Relaxed structures: CoPd2

Films of CoPd2 with (001) faces were cut to different thicknesses. Each has the bulk's composition, and bare surfaces. Indices refer to the conventional cell of the ordered crystal (C2/m). On the hexagonal axes of the simpler crystal in which Co and Pd aren't told apart, (001) is of the type {10-11}. The in-plane lattice was held at the bulk's, and all atoms relaxed.

The (001) surface of CoPd2 (C2/m), 5.9 Å film, spin-polarized, relaxed in PBEsol:
6
Lattice="2.6811 0 0 -1.3405 5.046 0 0 0 17.2765" pbc="T T F"
Pd 1.341 4.22 6.54
Pd 1.341 1.523 7.035
Co 0 3.204 8.487
Co 0 0.223 8.789
Pd 1.341 1.904 10.242
Pd 0 4.253 10.737

The (001) surface of CoPd2 (C2/m), 5.9 Å film, spin-polarized, relaxed in r2SCAN:
6
Lattice="2.7298 0 0 -1.3649 5.1129 0 0 0 17.2765" pbc="T T F"
Pd 1.365 4.224 6.614
Pd 1.365 1.513 6.875
Co 0 3.082 8.487
Co 0 0.39 8.79
Pd 1.365 1.96 10.401
Pd 0 4.362 10.662

The (001) surface of CoPd2 (C2/m), 17.8 Å film, spin-polarized, relaxed in PBEsol:
18
Lattice="2.6811 0 0 -1.3405 5.046 0 0 0 29.167" pbc="T T F"
Pd 1.341 4.221 6.528
Pd 1.341 1.527 7.039
Co 0 3.221 8.475
Co 0 0.211 8.783
Pd 1.341 1.898 10.242
Pd 0 4.239 10.773
Pd 0 0.904 12.444
Pd 1.341 3.246 12.978
Co 0 4.937 14.424
Co 0 1.918 14.743
Pd 1.341 3.609 16.189
Pd 1.341 0.904 16.723
Pd 0 2.616 18.394
Pd 1.341 4.957 18.925
Co 1.341 1.598 20.384
Co 0 3.633 20.692
Pd 0 0.282 22.128
Pd 1.341 2.634 22.639

The (001) surface of CoPd2 (C2/m), 17.8 Å film, spin-polarized, relaxed in r2SCAN:
18
Lattice="2.7298 0 0 -1.3649 5.1129 0 0 0 29.167" pbc="T T F"
Pd 1.365 4.286 6.505
Pd 1.365 1.53 7.036
Co 0 3.268 8.437
Co 0 0.2 8.792
Pd 1.365 1.93 10.205
Pd 0 4.279 10.778
Pd 0 0.936 12.418
Pd 1.365 3.29 13.016
Co 0 5.035 14.408
Co 0 1.911 14.759
Pd 1.365 3.656 16.151
Pd 1.365 0.896 16.749
Pd 0 2.666 18.389
Pd 1.365 5.016 18.962
Co 1.365 1.633 20.375
Co 0 3.678 20.73
Pd 0 0.303 22.131
Pd 1.365 2.66 22.662
